Relaxed structures: BeTe

Hydrostatic pressure was applied to BeTe. The atoms and the lattice relaxed at each pressure.

BeTe (P63mc), relaxed in r2SCAN (VASP):
{"group": "P6_3mc", "cell": {"a": 3.989, "c": 6.59}, "sites": [["Be", "2b", "1/3", "2/3", 0.0003], ["Te", "2b", "1/3", "2/3", 0.3738]]}

BeTe (P63mc), relaxed in HSE06 (VASP):
{"group": "P6_3mc", "cell": {"a": 3.966, "c": 6.547}, "sites": [["Be", "2b", "1/3", "2/3", 0.0002], ["Te", "2b", "1/3", "2/3", 0.3739]]}

BeTe (P63mc), at 1 GPa, relaxed in r2SCAN (VASP):
{"group": "P6_3mc", "cell": {"a": 3.967, "c": 6.556}, "sites": [["Be", "2b", "1/3", "2/3", 0.0004], ["Te", "2b", "1/3", "2/3", 0.3737]]}

BeTe (P63mc), at 1 GPa, relaxed in PBEsol (VASP):
{"group": "P6_3mc", "cell": {"a": 3.931, "c": 6.494}, "sites": [["Be", "2b", "1/3", "2/3", 0.0004], ["Te", "2b", "1/3", "2/3", 0.3737]]}

BeTe (P63mc), at 1 GPa, relaxed in HSE06 (VASP):
{"group": "P6_3mc", "cell": {"a": 3.945, "c": 6.513}, "sites": [["Be", "2b", "1/3", "2/3", 0.0003], ["Te", "2b", "1/3", "2/3", 0.3738]]}

BeTe (P63mc), at 2 GPa, relaxed in r2SCAN (VASP):
{"group": "P6_3mc", "cell": {"a": 3.946, "c": 6.523}, "sites": [["Be", "2b", "1/3", "2/3", 0.0005], ["Te", "2b", "1/3", "2/3", 0.3736]]}

BeTe (P63mc), at 2 GPa, relaxed in PBEsol (VASP):
{"group": "P6_3mc", "cell": {"a": 3.911, "c": 6.463}, "sites": [["Be", "2b", "1/3", "2/3", 0.0004], ["Te", "2b", "1/3", "2/3", 0.3737]]}

BeTe (P63mc), at 2 GPa, relaxed in HSE06 (VASP):
{"group": "P6_3mc", "cell": {"a": 3.925, "c": 6.482}, "sites": [["Be", "2b", "1/3", "2/3", 0.0003], ["Te", "2b", "1/3", "2/3", 0.3738]]}

BeTe (P63mc), at 4 GPa, relaxed in r2SCAN (VASP):
{"group": "P6_3mc", "cell": {"a": 3.909, "c": 6.465}, "sites": [["Be", "2b", "1/3", "2/3", 0.0006], ["Te", "2b", "1/3", "2/3", 0.3735]]}

BeTe (P63mc), at 4 GPa, relaxed in PBEsol (VASP):
{"group": "P6_3mc", "cell": {"a": 3.874, "c": 6.406}, "sites": [["Be", "2b", "1/3", "2/3", 0.0005], ["Te", "2b", "1/3", "2/3", 0.3736]]}

BeTe (P63mc), at 4 GPa, relaxed in HSE06 (VASP):
{"group": "P6_3mc", "cell": {"a": 3.888, "c": 6.425}, "sites": [["Be", "2b", "1/3", "2/3", 0.0004], ["Te", "2b", "1/3", "2/3", 0.3737]]}
